CsNbCl6 (F-43m)

CsNbCl6 was built from CsVCl6 (R-3m) by relaxing it anew from a structure of space group F-43m, then replacing V by Nb.

HSE06: hybrid DFT (our DFT code), gave the structure
r2SCAN: meta-GGA DFT (our DFT code), relaxed for itself
PET-OMat-S: machine-learned potential, relaxed for itself
SCAN: meta-GGA DFT (VASP), relaxed for itself

Computing times, on virtual CPUs of a shared AMD EPYC server
Method | k-points | One run
HSE06 (our DFT code) | 4×4×4 | 61 s on 2 CPUs
r2SCAN (our DFT code) | 4×4×4 | 23 s on 1 CPU
SCAN (VASP) | 4×4×4 | not given
MS-B86bl (VASP) | 4×4×4 | not given
RS-DDH (VASP) | 2×2×2 | not given
PET-OMat-S | n/a | under 1 s on 1 CPU
One run is the wall time to compute the 8-atom cell from scratch, at fixed geometry with those k-points, plus any analysis of its bands, orbitals and charges, which differs between methods. One run of RS-DDH (VASP) leaves out the run for its permittivity.

The crystal is cubic, F-43m (No. 216), with a = 10.601 Å. Its sites are Cl 24g (0.0277, 1/4, 1/4); Nb 4c (1/4, 1/4, 1/4); Cs 4a (0, 0, 0). Nb has 6 Cl at 2.36 Å.

Property | HSE06 | r2SCAN | PET-OMat-S | SCAN
Band gap (eV) | 3.54 | 2.58 | n/a | 2.56
Formation energy (eV/atom) | −1.636 | −1.778 | −1.706 | −1.765
Volume per atom (Å³) | 37.23 | 34.69 | 37.74 | 33.28
Bulk modulus (GPa) | 4 | 7 | 4 | n/a
Harmonic-mean electron mass (m_e) | 2.399 | n/a | n/a | 2.040
Shear modulus (GPa) | 1 | 3 | 1 | n/a
Debye temperature from elasticity (K) | 75 | 100 | 70 | n/a
Highest TO phonon at Γ (cm⁻¹) | n/a | n/a | 344 | n/a

In HSE06 the gap is nearly direct. MS-B86bl in the program VASP disagrees on the volume per atom, giving 43.93 Å³. Local-orbital LDA in the program SIESTA disagrees on the volume per atom, giving 27.58 Å³.

At 0 K, PBEsol in our DFT code finds no imaginary vibration at the zone centre.